Relaxed structures: NbWTi2O8

In NbWTi2O8, every W atom was replaced by V, Mo or Ta. Each began in the structure of NbWTi2O8, and the atoms and the lattice relaxed within its symmetry.

NbWTi2O8 (C222), relaxed in PBEsol (VASP):
{"group": "C222", "cell": {"a": 5.555, "b": 8.69, "c": 5.555}, "sites": [["Nb", "2c", 0, 0.5, 0.5], ["O", "4g", 0, 0.2332, 0], ["O", "4h", 0, 0.2635, 0.5], ["O", "8l", 0.2477, 0.0114, 0.7528], ["Ti", "4k", 0.25, 0.25, 0.7492], ["W", "2a", 0, 0, 0]]}

NbVTi2O8 (C222), spin-polarized, relaxed in r2SCAN (VASP):
{"group": "C222", "cell": {"a": 5.422, "b": 9.667, "c": 5.422}, "sites": [["Nb", "2c", 0, 0.5, 0.5], ["O", "4g", 0, 0.2076, 0], ["O", "4h", 0, 0.2898, 0.5], ["O", "8l", 0.2472, 0.4547, 0.7489], ["Ti", "4k", 0.25, 0.25, 0.7587], ["V", "2a", 0, 0, 0]]}

NbMoTi2O8 (C222), spin-polarized, relaxed in PBEsol (VASP):
{"group": "C222", "cell": {"a": 5.506, "b": 9.496, "c": 5.51}, "sites": [["Mo", "2a", 0, 0, 0], ["Nb", "2c", 0, 0.5, 0.5], ["O", "4g", 0, 0.2147, 0], ["O", "4h", 0, 0.2891, 0.5], ["O", "8l", 0.2483, 0.4604, 0.7478], ["Ti", "4k", 0.25, 0.25, 0.7565]]}

NbTaTi2O8 (C222), spin-polarized, unstable to distortion according to a learned potential, relaxed in r2SCAN (VASP):
{"group": "C222", "cell": {"a": 5.532, "b": 9.773, "c": 5.532}, "sites": [["Nb", "2c", 0, 0.5, 0.5], ["O", "4g", 0, 0.2046, 0], ["O", "4h", 0, 0.2956, 0.5], ["O", "8l", 0.2485, 0.0406, 0.7515], ["Ta", "2a", 0, 0, 0], ["Ti", "4k", 0.25, 0.25, 0.7489]]}

NbTaTi2O8 (C222), spin-polarized, unstable to distortion according to a learned potential, relaxed in PBEsol (VASP):
{"group": "C222", "cell": {"a": 5.534, "b": 9.515, "c": 5.538}, "sites": [["Nb", "2c", 0, 0.5, 0.5], ["O", "4g", 0, 0.2101, 0], ["O", "4h", 0, 0.2877, 0.5], ["O", "8l", 0.2493, 0.0372, 0.7516], ["Ta", "2a", 0, 0, 0], ["Ti", "4k", 0.25, 0.25, 0.7462]]}

NbVTi2O8 (C222), held on the lattice of NbWTi2O8, spin-polarized, relaxed in r2SCAN (VASP):
{"group": "C222", "cell": {"a": 5.571, "b": 8.808, "c": 5.569}, "sites": [["Nb", "2c", 0, 0.5, 0.5], ["O", "4g", 0, 0.2279, 0], ["O", "4h", 0, 0.278, 0.5], ["O", "8l", 0.2493, 0.0288, 0.7506], ["Ti", "4k", 0.25, 0.25, 0.7686], ["V", "2a", 0, 0, 0]]}

NbVTi2O8 (C222), held on the lattice of NbWTi2O8, spin-polarized, relaxed in PBEsol (VASP):
{"group": "C222", "cell": {"a": 5.556, "b": 8.692, "c": 5.555}, "sites": [["Nb", "2c", 0, 0.5, 0.5], ["O", "4g", 0, 0.2247, 0], ["O", "4h", 0, 0.2753, 0.5], ["O", "8l", 0.2485, 0.026, 0.7519], ["Ti", "4k", 0.25, 0.25, 0.7658], ["V", "2a", 0, 0, 0]]}
